Relaxed structures: CoAgAl2

In CoAgAl2, every Ag atom was replaced by Ru or Ir. Each began in the structure of CoAgAl2, and the atoms and the lattice relaxed within its symmetry.

CoRuAl2 (P4/mmm), relaxed in PBEsol (VASP):
{"group": "P4/mmm", "cell": {"a": 2.914, "c": 5.792}, "sites": [["Al", "2h", 0.5, 0.5, 0.2418], ["Co", "1a", 0, 0, 0], ["Ru", "1b", 0, 0, 0.5]]}

CoIrAl2 (P4/mmm), spin-polarized, relaxed in PBEsol (VASP):
{"group": "P4/mmm", "cell": {"a": 2.921, "c": 5.795}, "sites": [["Al", "2h", 0.5, 0.5, 0.2346], ["Co", "1a", 0, 0, 0], ["Ir", "1b", 0, 0, 0.5]]}

CoIrAl2 (P4/mmm), held on the lattice of CoAgAl2, relaxed in PBEsol (VASP):
{"group": "P4/mmm", "cell": {"a": 2.854, "c": 6.686}, "sites": [["Al", "2h", 0.5, 0.5, 0.2382], ["Co", "1a", 0, 0, 0], ["Ir", "1b", 0, 0, 0.5]]}
